Orthorhombic Nb2WRe5 from first principles

This crystal was modelled from Nb2WMo5 (Imm2; itself made from Mo by substitution) by replacing Mo by Re.

Structure relaxed by r2SCAN in our DFT code. Also run on that structure: the hybrid HSE06 (our DFT code) and RPA@r2SCAN (VASP). Relaxed separately: PBEsol (our DFT code).

Computing times, on virtual CPUs of a shared AMD EPYC server
Method | k-points | One run
r2SCAN (our DFT code) | 12×12×12 | 2.8 min on 2 CPUs
r2SCAN (VASP) | 12×12×12 | not given
PBEsol (our DFT code) | 12×12×12 | 2.8 min on 1 CPU
SCAN+rVV10 (VASP) | 12×12×12 | not given
r2SCAN+rVV10 (our DFT code) | 12×12×12 | 96 s on 2 CPUs
HSE06 (our DFT code) | 10×10×10 | 83 s on 16 CPUs
RPA@r2SCAN (VASP) | n/a | not given
One run is the wall time to compute the 8-atom cell from scratch, at fixed geometry with those k-points, plus any analysis of its bands, orbitals and charges, which differs between methods. The RPA's time for a cell covers about twenty starts of its program, on the primitive cell and several k-meshes, which count as one run.

The RPA's numerical error is about 5 meV per atom in a crystal with a clear gap and 15 in one without, or at times three times that, so it doesn't resolve smaller differences. HSE06 tends to make a metal's bands too wide and its moments too large, so a GGA is often nearer to measurement. The density of states is a broadened average over interpolated bands, and can be 20% or more from the value at the Fermi level itself.

data_Nb2WRe5
_symmetry_space_group_name_H-M 'Imm2'
_symmetry_Int_Tables_number 44
_cell_length_a 3.14
_cell_length_b 4.424
_cell_length_c 17.982
_cell_angle_alpha 90
_cell_angle_beta 90
_cell_angle_gamma 90
loop_
_atom_site_label
_atom_site_fract_x
_atom_site_fract_y
_atom_site_fract_z
Nb1 0 0 0.9981
Nb2 0.5 0 0.1275
Re1 0 0 0.4998
Re2 0.5 0 0.3725
Re3 0 0 0.2478
Re4 0 0 0.7547
Re5 0 0.5 0.1261
W1 0 0.5 0.3734

Property | Method and value
Formation energy (eV/atom) | r2SCAN gives −0.029, PBEsol gives 0.021, RPA@r2SCAN gives 0.024
Volume per atom (Å³) | r2SCAN gives 15.61, PBEsol gives 15.38
Density of states at E_F (states/eV per atom) | r2SCAN gives 0.79, HSE06 gives 0.65, PBEsol gives 0.83

It has no band gap in r2SCAN, and the states at the Fermi level are mainly Re d. It has none in HSE06 either.

At 0 K, the machine-learned potential MACE-MPA-0 finds no imaginary vibration in a supercell of 64 atoms.